Relaxed structures: ZrTiCu

Films of ZrTiCu with (100) faces were cut to different thicknesses. Each has the bulk's composition, and bare surfaces. Indices refer to the conventional cell of the ordered crystal (P4/nmm). The in-plane lattice was held at the bulk's, and all atoms relaxed.

ZrTiCu (P4/nmm), relaxed in r2SCAN+rVV10:
{"group": "P4/nmm", "origin": 2, "cell": {"a": 3.062, "c": 10.863}, "sites": [["Cu", "2c", 0.25, 0.25, 0.2834], ["Ti", "2c", 0.25, 0.25, 0.5809], ["Zr", "2c", 0.25, 0.25, 0.8941]]}

The (100) surface of ZrTiCu (P4/nmm), 4.6 Å film, relaxed in r2SCAN:
9
Lattice="3.0713 0 0 0 10.9028 0 0 0 16.0375" pbc="T T F"
Zr 1.536 1.131 6.594
Ti 1.536 4.602 6.596
Cu 1.536 7.822 6.609
Cu 0 3.075 8.019
Ti 0 6.32 8.019
Zr 0 9.746 8.019
Zr 1.536 1.131 9.444
Ti 1.536 4.602 9.442
Cu 1.536 7.822 9.429

The (100) surface of ZrTiCu (P4/nmm), 4.6 Å film, relaxed in PBEsol:
9
Lattice="3.0371 0 0 0 10.8341 0 0 0 16.0375" pbc="T T F"
Zr 1.519 1.126 6.619
Ti 1.519 4.58 6.593
Cu 1.519 7.772 6.631
Cu 0 3.065 8.019
Ti 0 6.256 8.019
Zr 0 9.684 8.019
Zr 1.519 1.126 9.419
Ti 1.519 4.58 9.445
Cu 1.519 7.772 9.407

The (100) surface of ZrTiCu (P4/nmm), 4.6 Å film, relaxed in r2SCAN+rVV10:
9
Lattice="3.0613 0 0 0 10.8655 0 0 0 16.0375" pbc="T T F"
Zr 1.531 1.129 6.593
Ti 1.531 4.588 6.589
Cu 1.531 7.792 6.606
Cu 0 3.072 8.019
Ti 0 6.296 8.019
Zr 0 9.709 8.019
Zr 1.531 1.129 9.445
Ti 1.531 4.588 9.449
Cu 1.531 7.792 9.431

The (100) surface of ZrTiCu (P4/nmm), 6.1 Å film, relaxed in r2SCAN:
12
Lattice="3.0713 0 0 0 10.9028 0 0 0 17.5563" pbc="T T F"
Zr 1.536 1.08 6.544
Ti 1.536 4.893 6.541
Cu 1.536 7.802 6.572
Cu 0 3.114 7.593
Zr 0 9.725 8.018
Ti 0 6.46 8.169
Ti 1.536 4.443 9.387
Zr 1.536 1.178 9.538
Cu 1.536 7.789 9.963
Cu 0 3.101 10.984
Ti 0 6.01 11.016
Zr 0 9.822 11.013

The (100) surface of ZrTiCu (P4/nmm), 6.1 Å film, relaxed in PBEsol:
12
Lattice="3.0371 0 0 0 10.8341 0 0 0 17.5563" pbc="T T F"
Zr 1.519 0.965 6.553
Ti 1.519 4.909 6.581
Cu 1.519 7.785 6.6
Cu 0 3.035 7.552
Zr 0 9.636 8.061
Ti 0 6.444 8.214
Ti 1.519 4.39 9.342
Zr 1.519 1.198 9.496
Cu 1.519 7.799 10.004
Cu 0 3.049 10.957
Ti 0 5.925 10.976
Zr 0 9.869 11.004

The (100) surface of ZrTiCu (P4/nmm), 6.1 Å film, relaxed in r2SCAN+rVV10:
12
Lattice="3.0613 0 0 0 10.8655 0 0 0 17.5563" pbc="T T F"
Zr 1.531 1.075 6.543
Ti 1.531 4.875 6.537
Cu 1.531 7.779 6.571
Cu 0 3.103 7.602
Zr 0 9.687 8.022
Ti 0 6.438 8.168
Ti 1.531 4.428 9.388
Zr 1.531 1.178 9.534
Cu 1.531 7.763 9.954
Cu 0 3.086 10.985
Ti 0 5.991 11.019
Zr 0 9.791 11.013

The (100) surface of ZrTiCu (P4/nmm), 7.6 Å film, relaxed in r2SCAN:
15
Lattice="3.0713 0 0 0 10.9028 0 0 0 19.075" pbc="T T F"
Zr 1.536 1.148 6.51
Ti 1.536 4.736 6.555
Cu 1.536 7.704 6.66
Cu 0 3.094 7.768
Zr 0 9.776 7.886
Ti 0 6.272 8.146
Zr 1.536 1.122 9.538
Ti 1.536 4.35 9.538
Cu 1.536 8.032 9.538
Ti 0 6.272 10.929
Zr 0 9.776 11.189
Cu 0 3.094 11.308
Cu 1.536 7.704 12.415
Ti 1.536 4.736 12.52
Zr 1.536 1.148 12.565

The (100) surface of ZrTiCu (P4/nmm), 7.6 Å film, relaxed in PBEsol:
15
Lattice="3.0371 0 0 0 10.8341 0 0 0 19.075" pbc="T T F"
Zr 1.519 1.122 6.6
Ti 1.519 4.698 6.557
Cu 1.519 7.696 6.68
Cu 0 3.087 7.818
Zr 0 9.701 7.968
Ti 0 6.222 8.121
Zr 1.519 1.169 9.538
Ti 1.519 4.36 9.538
Cu 1.519 7.882 9.538
Ti 0 6.222 10.954
Zr 0 9.701 11.107
Cu 0 3.087 11.257
Cu 1.519 7.696 12.395
Zr 1.519 1.122 12.475
Ti 1.519 4.698 12.518

The (100) surface of ZrTiCu (P4/nmm), 7.6 Å film, relaxed in r2SCAN+rVV10:
15
Lattice="3.0613 0 0 0 10.8655 0 0 0 19.075" pbc="T T F"
Zr 1.531 1.144 6.514
Ti 1.531 4.718 6.552
Cu 1.531 7.682 6.659
Cu 0 3.084 7.779
Zr 0 9.738 7.895
Ti 0 6.252 8.144
Zr 1.531 1.122 9.538
Ti 1.531 4.338 9.538
Cu 1.531 7.994 9.538
Ti 0 6.252 10.931
Zr 0 9.738 11.18
Cu 0 3.084 11.296
Cu 1.531 7.682 12.416
Ti 1.531 4.718 12.523
Zr 1.531 1.144 12.561
